Crystal record: SnZnS2 (P-6m2)

SnZnS2 was built from SnHgS2 (P-6m2; itself made from InSe by substitution) by replacing Hg by Zn.

Structure relaxed by rev-vdW-DF2 in the program VASP. Also run on that structure: the hybrid PBE0@PBE (GPAW) and r2SCAN (VASP).

Computing times, on virtual CPUs of a shared server
Method | k-points | One run
rev-vdW-DF2 (VASP) | 8×8×2 | not given
r2SCAN (VASP) | 8×8×2 | not given
PBE0@PBE (GPAW) | 4×4×1 | 82 s on 2 CPUs
One run is the wall time to compute the 8-atom cell from scratch, at fixed geometry with those k-points, plus any analysis of its bands, orbitals and charges, which differs between methods.

A machine-learned potential finds that this structure, once disturbed, distorts and gains at least 110 meV per atom. The formation energy's elemental references include the S8 molecule.

The crystal is hexagonal (P-6m2). Its primitive cell in extended XYZ format, in Å:
8
Lattice="3.8398 0 0 -1.9199 3.3254 0 0 0 17.4893" pbc="T T T"
S 1.92 1.108 13.927
S 1.92 1.108 3.562
S 0 2.217 10.749
S 0 2.217 6.74
Sn 0 2.217 15.355
Sn 0 2.217 2.135
Zn 0 0 10.857
Zn 0 0 6.632

Zn has 3 S at 2.22 Å; Sn has 3 S at 2.64 Å.

Band gap (eV): rev-vdW-DF2 gives 1.16, PBE0@PBE gives 2.63, r2SCAN gives 1.37
Formation energy (eV/atom): rev-vdW-DF2 gives −0.516
Volume per atom (Å³): rev-vdW-DF2 gives 27.91
Harmonic-mean electron mass (m_e): rev-vdW-DF2 gives 0.908
Harmonic-mean hole mass (m_e): rev-vdW-DF2 gives 1.23

In rev-vdW-DF2 the gap is indirect; the valence edge is mainly S p; the conduction edge is mainly S p and Sn p. Local-orbital vdW-DF2 in the program SIESTA disagrees on the harmonic-mean electron mass, giving 0.274 m_e.